Relaxed structures: MgScGaO4

In MgScGaO4, every Mg atom was replaced by Cu or Zn. Each began in the structure of MgScGaO4, and the atoms and the lattice relaxed within its symmetry.

ZnScGaO4 (R3m), relaxed in PBEsol (VASP):
{"group": "R3m", "cell": {"a": 3.274, "c": 25.512}, "sites": [["Ga", "3a", 0, 0, 0.2139], ["O", "3a", 0, 0, 0.1365], ["O", "3a", 0, 0, 0.2908], ["O", "3a", 0, 0, 0.7023], ["O", "3a", 0, 0, 0.8816], ["Sc", "3a", 0, 0, 0.996], ["Zn", "3a", 0, 0, 0.7788]]}
